Trigonal Cr2MnSbO6 from first principles

The starting structure is that of Mn2SbFeO6 (R3), with Mn replaced by Cr, and Fe replaced by Mn.

Method
VASP relaxed the atoms and the lattice in PBE+U, with PBE PAW potentials (O, Cr_pv, Mn_pv, Sb), a 520 eV cutoff, Gaussian smearing of 0.05 eV, U = 3.7 eV on Cr d, U = 3.9 eV on Mn d and 5×5×5 k-points along the computed cell's own vectors. r2SCAN was run once at that geometry, with no U, from the same starting spins. Its potential for Cr has the 3p shell in the core. The spins are collinear and spin–orbit coupling is left out, so no moment has an orbital part. An atom's moment is the part within a sphere round it, so the atoms' moments needn't add up to the cell's. In a test, such moments on V to Ni lay typically 0.2 to 0.4 μB from measured ordered moments. In a test, a search of spin orders like the one below ended with antiparallel spins for three in four known antiferromagnets, and with parallel ones for seven in eight ferromagnets.

Computing times, on virtual CPUs of a shared Intel Xeon server
Method | k-points | Work | Runs | Total CPU time
PBE+U (VASP) | 5×5×5 | 1 cell of 10 atoms, relaxed | 6 | 27 min
r2SCAN (VASP) | 5×5×5 | 1 cell of 10 atoms, fixed geometry | 1 | 11 min
A total includes any relaxation, mostly from another method's geometry, and further runs for band edges, spin states, other properties or references, whose cells and meshes can differ.

A machine-learned potential finds that the relaxed structure, once disturbed, distorts and gains about 15 meV per atom or more. In a metal, r2SCAN tends to overstate moments. The PBE+U formation energy is against the pure elements, each relaxed by the same method but with no U on Cr or Mn. It includes the fitted corrections of Wang et al. (2021) that the Materials Project uses: −0.687 eV for each O, −1.999 eV for each Cr and −1.668 eV for each Mn. In a test on known compounds, such values lay typically 0.05 eV per atom from measured enthalpies, and over 0.18 in one case of ten. It doesn't show whether the crystal is stable against other compounds.

Structure
The crystal is trigonal (R3). Its 10-atom cell in POSCAR format:
Cr2MnSbO6
1.0
2.6486 1.5292 4.7756
-2.6486 1.5292 4.7756
0 -3.0584 4.7756
O Cr Mn Sb
6 2 1 1
Direct
0.0431 0.7772 0.4444
0.7772 0.4444 0.0431
0.4444 0.0431 0.7772
0.9613 0.2249 0.5525
0.2249 0.5525 0.9613
0.5525 0.9613 0.2249
0.8457 0.8457 0.8457
0.1559 0.1559 0.1559
0.6348 0.6348 0.6348
0.3603 0.3603 0.3603

Spin moments in μB, in the same order of atoms:
PBE+U: −0.12 −0.12 −0.12 −0.08 −0.08 −0.08 2.91 2.96 4.59 −0.15
r2SCAN: −0.09 −0.09 −0.09 −0.05 −0.05 −0.05 2.84 2.89 4.49 −0.14

Results
Net spin moment of the 10-atom cell: PBE+U gives 10.05 μB, r2SCAN gives 10.01 μB
Formation energy: PBE+U gives −2.054 eV/atom
Volume: PBE+U gives 11.61 Å³ per atom

In PBE+U the state given has parallel spins, and no gap or one of under 0.1 eV. Its spins started with sizes of 4 μB on Cr and 5 μB on Mn. The crystal was first relaxed from a start with parallel spins, and two other patterns of signs were then tried at that geometry. The first state is the one given. The nearest other had antiparallel spins that don't cancel, with a net moment of 0.14 μB for this cell, and lay 14 meV per atom of Cr or Mn above it. An order that wasn't tried may lie lower. The relaxation kept the symmetry of the atoms and their starting spins. Any distortions of under 0.02 Å were then averaged out.